Relaxed structures: Ba2BiTaO6

In Ba2BiTaO6, one Bi atom in 4 was replaced by Mg, Zn or Zr. All runs used one cell of 40 atoms, in which the atoms and the lattice relaxed.

Mg substituting for Bi in Ba2BiTaO6 (R-3), 1 in 4, spin-polarized, relaxed in r2SCAN:
{"group": "R-3", "cell": {"a": 11.991, "c": 14.6}, "sites": [["Ba", "6c", 0, 0, 0.245], ["Ba", "18f", 0.0145, 0.5074, 0.7475], ["Bi", "9e", 0, 0.5, 0], ["Mg", "3a", 0, 0, 0], ["O", "18f", 0.0031, 0.2708, 0.765], ["O", "18f", 0.021, 0.7797, 0.7468], ["O", "18f", 0.0439, 0.8913, 0.4211], ["O", "18f", 0.0829, 0.1751, 0.913], ["Ta", "3b", 0, 0, 0.5], ["Ta", "9d", 0, 0.5, 0.5]]}

Mg substituting for Bi in Ba2BiTaO6 (R-3), 1 in 4, spin-polarized, relaxed in PBEsol:
{"group": "R-3", "cell": {"a": 11.933, "c": 14.501}, "sites": [["Ba", "6c", 0, 0, 0.2461], ["Ba", "18f", 0.0161, 0.5078, 0.7473], ["Bi", "9e", 0, 0.5, 0], ["Mg", "3a", 0, 0, 0], ["O", "18f", 0.0008, 0.2736, 0.7673], ["O", "18f", 0.0233, 0.7848, 0.7445], ["O", "18f", 0.0385, 0.8868, 0.4205], ["O", "18f", 0.0823, 0.1748, 0.9134], ["Ta", "3b", 0, 0, 0.5], ["Ta", "9d", 0, 0.5, 0.5]]}

Mg substituting for Bi in Ba2BiTaO6 (R-3), 1 in 4, spin-polarized, relaxed in r2SCAN+rVV10:
{"group": "R-3", "cell": {"a": 11.952, "c": 14.539}, "sites": [["Ba", "6c", 0, 0, 0.2453], ["Ba", "18f", 0.0147, 0.5075, 0.7475], ["Bi", "9e", 0, 0.5, 0], ["Mg", "3a", 0, 0, 0], ["O", "18f", 0.0026, 0.2711, 0.7652], ["O", "18f", 0.0213, 0.7803, 0.7463], ["O", "18f", 0.0431, 0.8905, 0.4209], ["O", "18f", 0.0828, 0.1747, 0.9131], ["Ta", "3b", 0, 0, 0.5], ["Ta", "9d", 0, 0.5, 0.5]]}

Zn substituting for Bi in Ba2BiTaO6 (R-3), 1 in 4, spin-polarized, relaxed in r2SCAN:
{"group": "R-3", "cell": {"a": 11.992, "c": 14.601}, "sites": [["Ba", "6c", 0, 0, 0.2445], ["Ba", "18f", 0.0153, 0.5078, 0.7473], ["Bi", "9e", 0, 0.5, 0], ["O", "18f", 0.0031, 0.2708, 0.765], ["O", "18f", 0.0211, 0.7798, 0.7468], ["O", "18f", 0.0434, 0.8909, 0.4211], ["O", "18f", 0.083, 0.1754, 0.9128], ["Ta", "3b", 0, 0, 0.5], ["Ta", "9d", 0, 0.5, 0.5], ["Zn", "3a", 0, 0, 0]]}

Zn substituting for Bi in Ba2BiTaO6 (R-3), 1 in 4, spin-polarized, relaxed in PBEsol:
{"group": "R-3", "cell": {"a": 11.932, "c": 14.502}, "sites": [["Ba", "6c", 0, 0, 0.2456], ["Ba", "18f", 0.017, 0.5083, 0.7471], ["Bi", "9e", 0, 0.5, 0], ["O", "18f", 0.0008, 0.2736, 0.7674], ["O", "18f", 0.0234, 0.7848, 0.7444], ["O", "18f", 0.0381, 0.8864, 0.4205], ["O", "18f", 0.0825, 0.1752, 0.9132], ["Ta", "3b", 0, 0, 0.5], ["Ta", "9d", 0, 0.5, 0.5], ["Zn", "3a", 0, 0, 0]]}

Zn substituting for Bi in Ba2BiTaO6 (R-3), 1 in 4, spin-polarized, relaxed in r2SCAN+rVV10:
{"group": "R-3", "cell": {"a": 11.953, "c": 14.541}, "sites": [["Ba", "6c", 0, 0, 0.2448], ["Ba", "18f", 0.0155, 0.5079, 0.7473], ["Bi", "9e", 0, 0.5, 0], ["O", "18f", 0.0026, 0.2711, 0.7653], ["O", "18f", 0.0214, 0.7804, 0.7462], ["O", "18f", 0.0426, 0.8901, 0.4209], ["O", "18f", 0.083, 0.1751, 0.9129], ["Ta", "3b", 0, 0, 0.5], ["Ta", "9d", 0, 0.5, 0.5], ["Zn", "3a", 0, 0, 0]]}

Zr substituting for Bi in Ba2BiTaO6 (R-3), 1 in 4, relaxed in r2SCAN:
{"group": "R-3", "cell": {"a": 12.056, "c": 14.67}, "sites": [["Ba", "6c", 0, 0, 0.2475], ["Ba", "18f", 0.007, 0.5042, 0.25], ["Bi", "9d", 0, 0.5, 0.5], ["O", "18f", 0.0031, 0.7301, 0.2672], ["O", "18f", 0.0244, 0.2405, 0.246], ["O", "18f", 0.0423, 0.1512, 0.9216], ["O", "18f", 0.0807, 0.9097, 0.415], ["Ta", "3a", 0, 0, 0], ["Ta", "9e", 0, 0.5, 0], ["Zr", "3b", 0, 0, 0.5]]}

Zr substituting for Bi in Ba2BiTaO6 (R-3), 1 in 4, relaxed in PBEsol:
{"group": "R-3", "cell": {"a": 11.994, "c": 14.563}, "sites": [["Ba", "6c", 0, 0, 0.2463], ["Ba", "18f", 0.0086, 0.5055, 0.25], ["Bi", "9d", 0, 0.5, 0.5], ["O", "18f", 0.0009, 0.7253, 0.2696], ["O", "18f", 0.0266, 0.2379, 0.2437], ["O", "18f", 0.0374, 0.1504, 0.9209], ["O", "18f", 0.0805, 0.9096, 0.4154], ["Ta", "3a", 0, 0, 0], ["Ta", "9e", 0, 0.5, 0], ["Zr", "3b", 0, 0, 0.5]]}

Zr substituting for Bi in Ba2BiTaO6 (R-3), 1 in 4, relaxed in r2SCAN+rVV10:
{"group": "R-3", "cell": {"a": 12.02, "c": 14.608}, "sites": [["Ba", "6c", 0, 0, 0.2524], ["Ba", "18f", 0.007, 0.5028, 0.75], ["Bi", "9e", 0, 0.5, 0], ["O", "18f", 0.0028, 0.2735, 0.7674], ["O", "18f", 0.0245, 0.7844, 0.7456], ["O", "18f", 0.0418, 0.8905, 0.4214], ["O", "18f", 0.0806, 0.1709, 0.9151], ["Ta", "3b", 0, 0, 0.5], ["Ta", "9d", 0, 0.5, 0.5], ["Zr", "3a", 0, 0, 0]]}
